Relaxed structures: HfTiS4

In HfTiS4, one S atom in 16 (next to 3 Ti) was replaced by As or Bi. All runs used one cell of 24 atoms, in which the atoms and the lattice relaxed.

As substituting for S (next to 3 Ti) in HfTiS4 (P-3m1), 1 in 16, spin-polarized, relaxed in PBE+D3(BJ) (VASP):
{"group": "P3m1", "cell": {"a": 6.993, "c": 11.164}, "sites": [["As", "1a", 0, 0, 0.6375], ["Hf", "1c", "2/3", "1/3", 0.9958], ["Hf", "3d", 0.1668, 0.3337, 0.0008], ["S", "1a", 0, 0, 0.1347], ["S", "1b", "1/3", "2/3", 0.3746], ["S", "1b", "1/3", "2/3", 0.8664], ["S", "3d", 0.3294, 0.1647, 0.8641], ["S", "3d", 0.3329, 0.1664, 0.3782], ["S", "3d", 0.5007, 0.0014, 0.6226], ["S", "3d", 0.5017, 0.0033, 0.1332], ["Ti", "1c", "2/3", "1/3", 0.5017], ["Ti", "3d", 0.1688, 0.3376, 0.4975]]}

As substituting for S (next to 3 Ti) in HfTiS4 (P-3m1), 1 in 16, spin-polarized, relaxed in r2SCAN+rVV10 (VASP):
{"group": "P3m1", "cell": {"a": 7.075, "c": 11.459}, "sites": [["As", "1a", 0, 0, 0.6305], ["Hf", "1c", "2/3", "1/3", 0.9977], ["Hf", "3d", 0.1668, 0.3336, 0.0005], ["S", "1a", 0, 0, 0.1287], ["S", "1b", "1/3", "2/3", 0.3787], ["S", "1b", "1/3", "2/3", 0.8719], ["S", "3d", 0.3312, 0.1656, 0.8706], ["S", "3d", 0.3325, 0.1663, 0.3824], ["S", "3d", 0.5008, 0.0016, 0.618], ["S", "3d", 0.5009, 0.0019, 0.1279], ["Ti", "1c", "2/3", "1/3", 0.5014], ["Ti", "3d", 0.1688, 0.3376, 0.4976]]}

Bi substituting for S (next to 3 Ti) in HfTiS4 (P-3m1), 1 in 16, relaxed in PBE+D3(BJ) (VASP):
{"group": "P3m1", "cell": {"a": 6.979, "c": 11.631}, "sites": [["Bi", "1a", 0, 0, 0.6611], ["Hf", "1c", "2/3", "1/3", 0.0018], ["Hf", "3d", 0.1672, 0.3343, 0.0073], ["S", "1a", 0, 0, 0.1351], ["S", "1b", "1/3", "2/3", 0.3638], ["S", "1b", "1/3", "2/3", 0.8761], ["S", "3d", 0.0004, 0.5002, 0.6126], ["S", "3d", 0.3307, 0.1653, 0.8755], ["S", "3d", 0.3322, 0.1661, 0.376], ["S", "3d", 0.5015, 0.003, 0.1348], ["Ti", "1c", "2/3", "1/3", 0.4979], ["Ti", "3d", 0.174, 0.3479, 0.4819]]}

Bi substituting for S (next to 3 Ti) in HfTiS4 (P-3m1), 1 in 16, relaxed in r2SCAN+rVV10 (VASP):
{"group": "P3m1", "cell": {"a": 7.058, "c": 12.003}, "sites": [["Bi", "1a", 0, 0, 0.6546], ["Hf", "1c", "2/3", "1/3", 0.0053], ["Hf", "3d", 0.167, 0.3339, 0.0073], ["S", "1a", 0, 0, 0.1294], ["S", "1b", "1/3", "2/3", 0.3689], ["S", "1b", "1/3", "2/3", 0.8828], ["S", "3d", 0.0002, 0.5001, 0.6064], ["S", "3d", 0.3327, 0.1664, 0.3794], ["S", "3d", 0.3328, 0.1664, 0.8832], ["S", "3d", 0.5005, 0.001, 0.1296], ["Ti", "1c", "2/3", "1/3", 0.4986], ["Ti", "3d", 0.1725, 0.345, 0.4808]]}
